Relaxed structures: SrTiO3

One point defect at a time was put into SrTiO3: O vacancy (site 2 of 2); Ti vacancy. The perfect cell has 30 atoms. Its lattice was held, and the atoms relaxed.

A neutral O vacancy (site 2 of 2) in SrTiO3 (Amm2), 30-atom cell, spin-polarized, relaxed in PBEsol (Quantum ESPRESSO):
29
Lattice="-3.8894 0 5.5149 -3.8894 0 -5.5149 0 -8.2644 2.7575" pbc="T T T"
O -3.889 -5.621 -2.951
Sr -3.889 -2.834 -2.796
O -5.692 -4.132 -1.4
O -2.087 -4.132 -1.4
O -5.704 -1.35 -1.422
O -2.075 -1.35 -1.422
Sr -3.889 -5.43 -0.004
Ti -5.823 -2.744 -0.022
Ti -1.955 -2.744 -0.022
O -3.889 -2.644 0.151
O -5.635 -6.924 1.336
O -2.144 -6.924 1.336
O -5.834 -4.132 1.357
O -1.945 -4.132 1.357
O -6.033 -1.341 1.379
O -1.746 -1.341 1.379
Ti -5.845 -5.52 2.738
Ti -1.934 -5.52 2.738
Sr -3.889 -2.838 2.741
Ti -5.789 0 2.736
O -3.889 0 2.736
Ti -1.989 0 2.736
Sr -3.889 -8.259 2.769
O -3.889 -5.472 2.891
O -5.965 -6.915 4.137
O -1.814 -6.915 4.137
O -3.889 -2.793 5.339
Sr -3.889 -5.426 5.489
Sr -3.889 -0.005 5.462

A neutral Ti vacancy in SrTiO3 (Amm2), 30-atom cell, spin-polarized, relaxed in PBEsol (Quantum ESPRESSO):
29
Lattice="-3.8894 0 5.5149 -3.8894 0 -5.5149 0 -8.2644 2.7575" pbc="T T T"
O -3.887 -5.485 -2.779
Sr -3.798 -2.611 -2.78
O -5.834 -1.39 -1.415
O -1.945 -1.425 -1.322
O -3.971 -8.262 -0.018
Sr -3.8 -5.647 -0.016
Ti -5.834 -2.77 -0.005
O -3.885 -2.784 -0.034
Ti -1.945 -2.728 -0.044
O -5.834 -6.874 1.347
O -1.945 -4.161 1.34
O -5.834 -4.141 1.329
O -5.834 -1.451 1.267
O -1.945 -1.406 1.375
O -1.945 -6.831 1.45
Sr -3.894 -8.262 2.741
O -3.891 -5.485 2.736
Ti -1.945 -5.485 2.727
Sr -3.981 -2.611 2.735
Ti -1.945 0 2.738
Ti -5.834 -5.529 2.759
O -5.834 -6.821 4.042
O -1.945 -6.877 4.125
O -5.834 -4.117 4.094
O -1.945 -4.127 4.095
O -3.808 -8.262 5.497
Sr -3.978 -5.647 5.499
O -3.894 -2.784 5.481
Sr -3.885 -8.262 8.256
